Relaxed structures: Sr2PdNiAs4

In Sr2PdNiAs4, one Pd atom in 4 was replaced by Cu or Pt. All runs used one cell of 32 atoms, in which the atoms and the lattice relaxed.

Sr2PdNiAs4 (Pm), relaxed in r2SCAN:
{"group": "Pm", "cell": {"a": 4.498, "b": 4.482, "c": 8.665, "beta": 105.04}, "sites": [["As", "1a", 0.3514, 0, 0.7033], ["As", "1a", 0.6515, 0, 0.3037], ["As", "1b", 0.5709, 0.5, 0.1409], ["As", "1b", 0.8504, 0.5, 0.7007], ["Ni", "1a", 0.7928, 0, 0.5858], ["Pd", "1b", 0.4212, 0.5, 0.8424], ["Sr", "1a", 0.9996, 0, 0.9991], ["Sr", "1b", 0.2113, 0.5, 0.4226]]}

Cu substituting for Pd in Sr2PdNiAs4 (Pm), 1 in 4, relaxed in r2SCAN:
32
Lattice="-8.9496 0 0 -4.4748 -2.2504 8.3259 4.4748 9.0005 -0.0003" pbc="T T T"
Sr -8.95 0.002 0.015
Sr -4.474 0.002 0.015
Sr -4.475 4.499 0.01
Sr 0 4.499 0.01
Pd -6.712 2.244 1.317
Pd -2.237 2.264 1.327
Cu -2.237 6.746 1.285
Pd 2.237 6.747 1.308
As -6.712 -0.03 2.459
As -2.237 -0.01 2.489
As -4.477 2.252 2.483
As 0.002 2.252 2.483
As -6.712 4.508 2.492
As -2.237 4.533 2.471
As -4.433 6.747 2.451
As -0.042 6.747 2.451
Ni -8.944 -0.011 3.434
Ni -4.481 -0.011 3.434
Ni -4.472 4.511 3.447
Ni -0.002 4.511 3.447
Sr -6.712 2.251 4.813
Sr -2.237 2.251 4.799
Sr -6.712 6.746 4.808
Sr -2.237 6.753 4.824
As -8.945 0.006 5.798
As -4.48 0.006 5.798
As -8.967 4.491 5.819
As -4.457 4.491 5.819
As -2.237 4.504 7.148
As -11.187 0.007 7.151
As -6.712 -0.018 7.162
As -6.712 4.513 7.185

Cu substituting for Pd in Sr2PdNiAs4 (Pm), 1 in 4, relaxed in PBEsol:
32
Lattice="-8.9876 0 0 -4.4938 -2.193 8.2535 4.4938 8.7782 0.0017" pbc="T T T"
Sr -8.984 -0.001 0.008
Sr -4.497 -0.001 0.008
Sr -4.493 4.39 0.005
Sr 0 4.39 0.005
Cu -2.247 6.58 1.245
Pd -6.741 2.187 1.282
Pd -2.247 2.21 1.288
Pd 2.247 6.58 1.266
As -4.495 2.2 2.439
As 0.001 2.2 2.439
As -4.463 6.582 2.411
As -0.031 6.582 2.411
As -6.741 -0.038 2.461
As -2.247 -0.01 2.49
As -6.741 4.395 2.498
As -2.247 4.429 2.473
Ni -8.981 -0.01 3.434
Ni -4.5 -0.01 3.434
Ni -4.491 4.402 3.452
Ni -0.003 4.402 3.452
Sr -6.741 2.193 4.767
Sr -2.247 2.199 4.754
Sr -6.741 6.58 4.771
Sr -2.247 6.587 4.78
As -8.98 0.011 5.776
As -4.501 0.011 5.776
As -9.002 4.385 5.801
As -4.479 4.385 5.801
As -11.235 0.006 7.065
As -6.741 -0.018 7.076
As -6.741 4.39 7.095
As -2.247 4.393 7.058

Cu substituting for Pd in Sr2PdNiAs4 (Pm), 1 in 4, relaxed in HSE06:
32
Lattice="-8.8005 0 0 -4.4003 -2.2416 8.427 4.4003 8.9679 0.0004" pbc="T T T"
Sr -8.802 0.003 0.028
Sr -4.398 0.003 0.028
Sr -4.402 4.485 0.022
Sr 0.002 4.485 0.022
Cu -2.2 6.724 1.248
Pd -6.6 2.23 1.298
Pd -2.2 2.259 1.31
Pd 2.2 6.723 1.281
As -6.6 -0.016 2.486
As -2.2 -0.012 2.5
As -4.402 2.239 2.535
As 0.002 2.239 2.535
As -6.6 4.496 2.502
As -2.2 4.506 2.495
As -4.362 6.724 2.508
As -0.039 6.724 2.508
Ni -8.798 -0.008 3.485
Ni -4.403 -0.008 3.485
Ni -4.402 4.491 3.486
Ni 0.002 4.491 3.486
Sr -6.6 2.243 4.87
Sr -2.2 2.238 4.86
Sr -6.6 6.724 4.864
Sr -2.2 6.729 4.897
As -8.797 -0.001 5.903
As -4.404 -0.001 5.903
As -8.818 4.468 5.909
As -4.383 4.468 5.909
As -11.001 0.022 7.228
As -6.6 -0.012 7.24
As -6.6 4.503 7.238
As -2.2 4.492 7.228

Cu substituting for Pd in Sr2PdNiAs4 (Pm), 1 in 4, relaxed in HSE03:
32
Lattice="-8.8202 0 0 -4.4101 -2.247 8.4185 4.4101 8.9888 0.0002" pbc="T T T"
Sr -8.822 0.003 0.027
Sr -4.409 0.003 0.027
Sr -4.412 4.495 0.021
Sr 0.001 4.495 0.021
Pd -6.615 2.237 1.302
Pd -2.205 2.263 1.313
Cu -2.205 6.739 1.253
Pd 2.205 6.739 1.287
As -6.615 -0.018 2.483
As -2.205 -0.011 2.498
As -4.412 2.245 2.532
As 0.002 2.245 2.532
As -6.615 4.505 2.501
As -2.205 4.517 2.491
As -4.372 6.74 2.505
As -0.038 6.74 2.505
Ni -8.818 -0.008 3.481
Ni -4.413 -0.008 3.481
Ni -4.411 4.502 3.484
Ni 0.001 4.502 3.484
Sr -6.615 2.247 4.864
Sr -2.205 2.244 4.855
Sr -6.615 6.739 4.858
Sr -2.205 6.745 4.89
As -8.817 0.001 5.891
As -4.414 0.001 5.891
As -8.837 4.48 5.898
As -4.393 4.48 5.898
As -11.025 0.019 7.222
As -6.615 -0.013 7.234
As -6.615 4.512 7.233
As -2.205 4.501 7.222

Pt substituting for Pd in Sr2PdNiAs4 (Pm), 1 in 4, relaxed in r2SCAN:
32
Lattice="-9.0223 0 0 -4.5111 -2.2427 8.3424 4.5111 8.973 0.0005" pbc="T T T"
Sr -4.508 0 0.002
Sr -0.003 0 0.002
Sr -4.514 4.486 0.001
Sr 0.003 4.486 0.001
Pd -6.767 2.238 1.319
Pd -2.256 2.251 1.319
Pt -2.256 6.73 1.341
Pd 2.256 6.728 1.317
As -6.767 -0.008 2.509
As -2.256 0.005 2.503
As -4.512 2.244 2.46
As 0.001 2.244 2.46
As -6.767 4.48 2.508
As -2.256 4.496 2.508
As -4.511 6.728 2.462
As 0 6.728 2.462
Ni -9.014 -0.001 3.449
Ni -4.519 -0.001 3.449
Ni -4.496 4.488 3.455
Ni -0.015 4.488 3.455
Sr -2.256 2.237 4.815
Sr -6.767 2.251 4.823
Sr -6.767 6.725 4.819
Sr -2.256 6.735 4.82
As -9.021 -0.005 5.811
As -4.513 -0.005 5.811
As -9.051 4.49 5.816
As -4.482 4.49 5.816
As -11.278 -0.004 7.159
As -6.767 0.011 7.161
As -6.767 4.487 7.189
As -2.256 4.485 7.158

Pt substituting for Pd in Sr2PdNiAs4 (Pm), 1 in 4, relaxed in PBEsol:
32
Lattice="-8.9991 0 0 -4.4995 -2.1984 8.2813 4.4995 8.8003 0.0018" pbc="T T T"
Sr -4.499 -0.001 0.001
Sr 0 -0.001 0.001
Sr -4.503 4.399 0.001
Sr 0.003 4.399 0.001
Pd -6.749 2.199 1.283
Pd -2.25 2.202 1.28
Pt -2.25 6.601 1.301
Pd 2.25 6.598 1.28
As -4.499 2.204 2.433
As 0 2.204 2.433
As -4.503 6.602 2.438
As 0.003 6.602 2.438
As -6.749 -0.001 2.505
As -2.25 0.002 2.499
As -6.749 4.396 2.503
As -2.25 4.401 2.504
Ni -8.993 0.001 3.454
Ni -4.505 0.001 3.454
Ni -4.488 4.403 3.459
Ni -0.011 4.403 3.459
Sr -6.749 2.205 4.779
Sr -2.25 2.197 4.777
Sr -6.749 6.598 4.781
Sr -2.25 6.604 4.777
As -8.997 0.002 5.791
As -4.501 0.002 5.791
As -9.02 4.408 5.796
As -4.478 4.408 5.796
As -11.249 -0.008 7.09
As -6.749 0.004 7.089
As -6.749 4.39 7.108
As -2.25 4.402 7.089

Pt substituting for Pd in Sr2PdNiAs4 (Pm), 1 in 4, relaxed in HSE06:
32
Lattice="-8.8671 0 0 -4.4336 -2.2439 8.4026 4.4336 8.9707 -0.0013" pbc="T T T"
Sr -4.429 0.002 0.013
Sr -0.004 0.002 0.013
Sr -4.44 4.485 0.012
Sr 0.006 4.485 0.012
Pd -6.65 2.231 1.297
Pd -2.217 2.257 1.3
Pt -2.217 6.725 1.343
Pd 2.217 6.729 1.293
As -6.65 -0.007 2.505
As -2.217 0.012 2.498
As -4.435 2.241 2.503
As 0.001 2.241 2.503
As -6.65 4.475 2.496
As -2.217 4.494 2.511
As -4.44 6.725 2.504
As 0.006 6.725 2.504
Ni -8.856 -0.004 3.476
Ni -4.445 -0.004 3.476
Ni -4.424 4.486 3.482
Ni -0.01 4.486 3.482
Sr -6.65 2.247 4.85
Sr -2.217 2.236 4.845
Sr -6.65 6.724 4.845
Sr -2.217 6.731 4.847
As -8.863 -0.007 5.869
As -4.437 -0.007 5.869
As -8.879 4.486 5.877
As -4.422 4.486 5.877
As -11.084 -0.006 7.198
As -6.65 0.016 7.204
As -6.65 4.483 7.243
As -2.217 4.486 7.2

Pt substituting for Pd in Sr2PdNiAs4 (Pm), 1 in 4, relaxed in HSE03:
32
Lattice="-8.8824 0 0 -4.4412 -2.2465 8.4048 4.4412 8.9827 -0.0009" pbc="T T T"
Sr -4.437 0.002 0.013
Sr -0.004 0.002 0.013
Sr -4.448 4.491 0.012
Sr 0.007 4.491 0.012
Pd -6.662 2.235 1.299
Pd -2.221 2.259 1.302
Pt -2.221 6.734 1.343
Pd 2.221 6.739 1.295
As -6.662 -0.007 2.506
As -2.221 0.011 2.5
As -4.443 2.244 2.504
As 0.001 2.244 2.504
As -6.662 4.482 2.497
As -2.221 4.5 2.512
As -4.447 6.734 2.505
As 0.006 6.734 2.505
Ni -8.872 -0.003 3.478
Ni -4.452 -0.003 3.478
Ni -4.432 4.492 3.484
Ni -0.009 4.492 3.484
Sr -2.221 2.239 4.847
Sr -6.662 6.733 4.846
Sr -2.221 6.74 4.849
Sr -6.662 2.251 4.85
As -8.878 -0.007 5.869
As -4.446 -0.007 5.869
As -8.894 4.493 5.876
As -4.429 4.493 5.876
As -11.103 -0.008 7.201
As -6.662 0.018 7.207
As -6.662 4.491 7.246
As -2.221 4.492 7.203
